Relaxed structures: In5N2PAs2

One point defect at a time was put into In5N2PAs2: As vacancy (site 1 of 2); As vacancy (site 2 of 2); Cu interstitial. The perfect cell has 30 atoms. Its lattice was held, and the atoms relaxed.

In5N2PAs2 (Cm), relaxed in PBEsol:
{"group": "Cm", "cell": {"a": 6.818, "b": 3.936, "c": 16.6, "beta": 97.87}, "sites": [["As", "2a", 0.2002, 0, 0.6005], ["As", "2a", 0.291, 0.5, 0.3731], ["In", "2a", 0.0569, 0.5, 0.6708], ["In", "2a", 0.1475, 0, 0.4426], ["In", "2a", 0.2372, 0.5, 0.2118], ["In", "2a", 0.3495, 0, 0.0484], ["In", "2a", 0.4615, 0.5, 0.8845], ["N", "2a", 0.0053, 0, 0.0158], ["N", "2a", 0.3932, 0, 0.1798], ["P", "2a", 0.1076, 0.5, 0.8228]]}

In5N2PAs2 (started in Cm), relaxed in r2SCAN:
{"group": "R3m", "cell": {"a": 3.96, "c": 49.353}, "sites": [["As", "3a", 0, 0, 0.2087], ["As", "3a", 0, 0, 0.7998], ["In", "3a", 0, 0, 0.0387], ["In", "3a", 0, 0, 0.2624], ["In", "3a", 0, 0, 0.4434], ["In", "3a", 0, 0, 0.6504], ["In", "3a", 0, 0, 0.8526], ["N", "3a", 0, 0, 0.6067], ["N", "3a", 0, 0, 0.9948], ["P", "3a", 0, 0, 0.3924]]}

A neutral As vacancy (site 1 of 2) in In5N2PAs2 (Cm), 30-atom cell, relaxed in PBEsol:
29
Lattice="5.9047 -3.4091 0 5.9047 3.4091 0 -1.9682 1.1364 16.4434" pbc="T T T"
In 0 0 1.899
In 3.937 0 1.899
In 7.873 0 1.899
P 1.97 -1.138 2.922
P 5.905 -1.134 2.925
P 3.934 2.271 2.925
In 5.904 -1.199 5.443
In 1.914 -1.105 5.442
In 3.991 2.304 5.443
As 3.9 -2.252 6.628
As 5.905 1.095 6.627
As 2.004 1.156 6.627
In 4.311 -2.489 9.249
In 1.596 0.922 9.248
In 5.904 1.566 9.248
As 3.936 -0.001 10.198
As 7.874 0.001 10.198
In 3.936 0 12.865
In 7.873 0 12.865
In 0 0 13.113
N 5.904 -1.156 13.433
N 1.951 -1.126 13.433
N 3.953 2.283 13.433
In 1.989 -1.148 15.625
In 5.905 -1.112 15.625
In 3.915 2.26 15.625
N 3.938 -2.274 16.167
N 1.966 1.135 16.167
N 5.905 1.139 16.167

A neutral As vacancy (site 1 of 2) in In5N2PAs2 (Cm), 30-atom cell, relaxed in r2SCAN:
29
Lattice="5.9402 -3.4296 0 5.9402 3.4296 0 -1.9801 1.1432 16.451" pbc="T T T"
In -0.001 0 1.912
In 3.96 0 1.908
In 7.92 0 1.908
P 1.983 -1.145 2.92
P 5.94 -1.139 2.924
P 3.957 2.285 2.924
In 5.94 -1.188 5.457
In 1.942 -1.121 5.454
In 3.999 2.309 5.457
As 3.937 -2.273 6.609
As 5.941 1.118 6.608
As 2.002 1.155 6.608
In 4.31 -2.488 9.228
In 1.631 0.942 9.228
In 5.94 1.546 9.228
As 3.96 0 10.205
As 7.921 0 10.205
In 3.96 0 12.877
In 7.92 0 12.877
In 0 0 13.139
N 5.94 -1.166 13.446
N 1.961 -1.132 13.446
N 3.98 2.298 13.446
In 2.005 -1.157 15.639
In 5.94 -1.115 15.639
In 3.935 2.272 15.639
N 3.962 -2.287 16.18
N 1.978 1.142 16.177
N 5.94 1.145 16.177

A neutral As vacancy (site 2 of 2) in In5N2PAs2 (Cm), 30-atom cell, relaxed in PBEsol:
29
Lattice="5.9047 -3.4091 0 5.9047 3.4091 0 -1.9682 1.1364 16.4434" pbc="T T T"
In 3.954 0.013 1.947
In 7.843 0.017 1.939
In 5.902 3.387 1.947
P 1.971 -1.131 2.99
P 5.901 -1.142 2.99
P 3.92 2.282 2.975
In 5.886 -0.763 5.529
In 4.257 2.088 5.508
In 7.54 2.102 5.529
As 9.827 1.132 6.576
As 1.965 1.151 6.576
In 5.932 1.121 8.485
In 3.947 -2.277 9.256
In 1.977 1.129 9.256
As 4.155 0.116 10.235
As 7.684 0.109 10.246
As 5.913 3.162 10.235
In 3.948 0.004 12.929
In 7.863 0.006 12.934
In 5.907 3.397 12.929
N 1.973 -1.134 13.483
N 5.905 -1.142 13.483
N 3.933 2.274 13.482
In 1.971 -1.132 15.658
In 5.903 -1.141 15.658
In 3.931 2.276 15.653
N 3.936 -2.266 16.219
N 1.962 1.134 16.219
N 5.906 1.136 16.211

A neutral Cu interstitial in In5N2PAs2 (Cm), 30-atom cell, relaxed in PBEsol:
31
Lattice="5.9047 -3.4091 0 5.9047 3.4091 0 -1.9682 1.1364 16.4434" pbc="T T T"
In 3.91 -0.013 1.833
In 7.871 0.03 1.833
In -0.011 0.006 1.865
P 5.896 -1.119 2.84
P 3.917 2.271 2.84
P 1.958 -1.13 2.886
In 5.876 -1.135 5.339
In 3.921 2.296 5.339
In 1.995 -1.152 5.387
As 1.952 1.147 6.459
As 5.887 1.145 6.459
As 3.954 -2.283 6.558
In 1.898 1.215 9.034
In 5.801 1.157 9.034
In 3.836 -2.215 9.156
As 7.76 0.041 10.249
As 3.844 0.077 10.249
As -0.021 0.012 10.264
Cu 1.385 -0.8 11.965
In 7.763 -0.132 12.914
In 3.995 0.161 12.914
In -0.703 0.406 12.901
N 2.374 -1.371 13.418
N 5.792 -0.991 13.483
N 3.754 2.297 13.483
In 1.967 -1.135 15.548
In 5.87 -1.107 15.671
In 3.894 2.288 15.671
N 3.934 -2.271 16.147
N 1.934 1.137 16.108
N 5.887 1.165 16.108

A neutral Cu interstitial in In5N2PAs2 (Cm), 30-atom cell, relaxed in r2SCAN:
31
Lattice="5.9402 -3.4296 0 5.9402 3.4296 0 -1.9801 1.1432 16.451" pbc="T T T"
In 3.936 -0.014 1.84
In 7.92 0.028 1.84
In -0.007 0.004 1.871
P 5.933 -1.128 2.841
P 3.943 2.285 2.841
P 1.973 -1.139 2.885
In 2.008 -1.159 5.398
In 5.917 -1.144 5.356
In 3.949 2.306 5.356
As 1.968 1.15 6.46
As 5.929 1.15 6.46
As 3.979 -2.297 6.553
In 1.931 1.196 9.043
In 5.871 1.159 9.043
In 3.879 -2.24 9.16
As 7.832 0.017 10.232
As 3.902 0.068 10.232
As -0.01 0.006 10.268
Cu 1.34 -0.773 12.027
In 7.786 -0.127 12.903
In 4.003 0.179 12.903
In -0.76 0.439 12.915
N 2.392 -1.381 13.421
N 5.804 -0.979 13.483
N 3.75 2.323 13.483
In 1.983 -1.145 15.552
In 5.905 -1.109 15.672
In 3.913 2.3 15.672
N 1.946 1.144 16.115
N 5.923 1.172 16.115
N 3.963 -2.288 16.153
